Relaxed structures: Ni2CuAl4

One point defect at a time was put into Ni2CuAl4: Al vacancy (site 1 of 4); Cu-on-Ni antisite (next to 3 Al, 3 Cu and 6 Ni); Ni vacancy (next to 6 Al and 6 Ni). The perfect cell has 28 atoms. Its lattice was held, and the atoms relaxed.

A neutral Al vacancy (site 1 of 4) in Ni2CuAl4 (R3m), 28-atom cell, relaxed in r2SCAN:
{"group": "R3m", "cell": {"a": 5.495, "c": 42.518}, "sites": [["Al", "3a", 0, 0, 0.1458], ["Al", "3a", 0, 0, 0.2825], ["Al", "3a", 0, 0, 0.4235], ["Al", "9b", 0.0027, 0.5013, 0.2814], ["Al", "9b", 0.1667, 0.3334, 0.7576], ["Al", "9b", 0.1667, 0.3334, 0.4791], ["Al", "9b", 0.1668, 0.3336, 0.3369], ["Cu", "3a", 0, 0, 0.8596], ["Cu", "9b", 0.0001, 0.5001, 0.8593], ["Ni", "3a", 0, 0, 0.5716], ["Ni", "3a", 0, 0, 0.7132], ["Ni", "9b", 0.002, 0.501, 0.7139], ["Ni", "9b", 0.1692, 0.3383, 0.9054]]}

A neutral Al vacancy (site 1 of 4) in Ni2CuAl4 (R3m), 28-atom cell, relaxed in PBEsol:
{"group": "R3m", "cell": {"a": 5.507, "c": 42.39}, "sites": [["Al", "3a", 0, 0, 0.5767], ["Al", "3a", 0, 0, 0.7179], ["Al", "3a", 0, 0, 0.854], ["Al", "9b", 0.0004, 0.5002, 0.9964], ["Al", "9b", 0.1667, 0.3334, 0.1873], ["Al", "9b", 0.1667, 0.3334, 0.9091], ["Al", "9b", 0.1678, 0.3355, 0.052], ["Cu", "3a", 0, 0, 0.1403], ["Cu", "9b", 0.1667, 0.3334, 0.4739], ["Ni", "3a", 0, 0, 0.2867], ["Ni", "3a", 0, 0, 0.4285], ["Ni", "9b", 0.0046, 0.5023, 0.4281], ["Ni", "9b", 0.1687, 0.3374, 0.6195]]}

A neutral Cu-on-Ni antisite (next to 3 Al, 3 Cu and 6 Ni) in Ni2CuAl4 (R3m), 28-atom cell, relaxed in r2SCAN:
{"group": "R3m", "cell": {"a": 5.495, "c": 42.518}, "sites": [["Al", "3a", 0, 0, 0.0035], ["Al", "3a", 0, 0, 0.1452], ["Al", "3a", 0, 0, 0.2816], ["Al", "3a", 0, 0, 0.4246], ["Al", "9b", 0.0001, 0.5001, 0.4245], ["Al", "9b", 0.001, 0.5005, 0.0033], ["Al", "9b", 0.1667, 0.3334, 0.4792], ["Al", "9b", 0.1676, 0.3351, 0.6154], ["Cu", "3a", 0, 0, 0.5699], ["Cu", "3a", 0, 0, 0.8593], ["Cu", "9b", 0.0081, 0.504, 0.8589], ["Ni", "3a", 0, 0, 0.7138], ["Ni", "9b", 0.0015, 0.5007, 0.5721], ["Ni", "9b", 0.1668, 0.3336, 0.0473]]}

A neutral Cu-on-Ni antisite (next to 3 Al, 3 Cu and 6 Ni) in Ni2CuAl4 (R3m), 28-atom cell, relaxed in PBEsol:
{"group": "R3m", "cell": {"a": 5.507, "c": 42.39}, "sites": [["Al", "3a", 0, 0, 0.0754], ["Al", "3a", 0, 0, 0.2187], ["Al", "3a", 0, 0, 0.3546], ["Al", "3a", 0, 0, 0.4964], ["Al", "9b", 0, 0.5, 0.3538], ["Al", "9b", 0.0017, 0.5009, 0.2182], ["Al", "9b", 0.1668, 0.3335, 0.4089], ["Al", "9b", 0.1672, 0.3344, 0.83], ["Cu", "3a", 0, 0, 0.6406], ["Cu", "3a", 0, 0, 0.9302], ["Cu", "9b", 0.1711, 0.3421, 0.9743], ["Ni", "3a", 0, 0, 0.7862], ["Ni", "9b", 0.0003, 0.5001, 0.786], ["Ni", "9b", 0.1676, 0.3352, 0.2615]]}

A neutral Ni vacancy (next to 6 Al and 6 Ni) in Ni2CuAl4 (R3m), 28-atom cell, relaxed in r2SCAN:
{"group": "R3m", "cell": {"a": 5.495, "c": 42.518}, "sites": [["Al", "3a", 0, 0, 0.0037], ["Al", "3a", 0, 0, 0.145], ["Al", "3a", 0, 0, 0.2823], ["Al", "3a", 0, 0, 0.424], ["Al", "9b", 0.0042, 0.5021, 0.4235], ["Al", "9b", 0.1669, 0.3338, 0.4791], ["Al", "9b", 0.1672, 0.3344, 0.6149], ["Al", "9b", 0.1683, 0.3366, 0.3373], ["Cu", "3a", 0, 0, 0.8595], ["Cu", "9b", 0.0004, 0.5002, 0.8592], ["Ni", "3a", 0, 0, 0.572], ["Ni", "9b", 0.1667, 0.3333, 0.0472], ["Ni", "9b", 0.1676, 0.3352, 0.9053]]}

A neutral Ni vacancy (next to 6 Al and 6 Ni) in Ni2CuAl4 (R3m), 28-atom cell, relaxed in PBEsol:
{"group": "R3m", "cell": {"a": 5.507, "c": 42.39}, "sites": [["Al", "3a", 0, 0, 0.5759], ["Al", "3a", 0, 0, 0.7179], ["Al", "3a", 0, 0, 0.8548], ["Al", "3a", 0, 0, 0.9963], ["Al", "9b", 0.0006, 0.5003, 0.854], ["Al", "9b", 0.0009, 0.5005, 0.7186], ["Al", "9b", 0.0047, 0.5023, 0.9957], ["Al", "9b", 0.1695, 0.3389, 0.9101], ["Cu", "3a", 0, 0, 0.1404], ["Cu", "9b", 0.1669, 0.3338, 0.474], ["Ni", "3a", 0, 0, 0.4282], ["Ni", "9b", 0.0001, 0.5, 0.2861], ["Ni", "9b", 0.0021, 0.501, 0.4283]]}
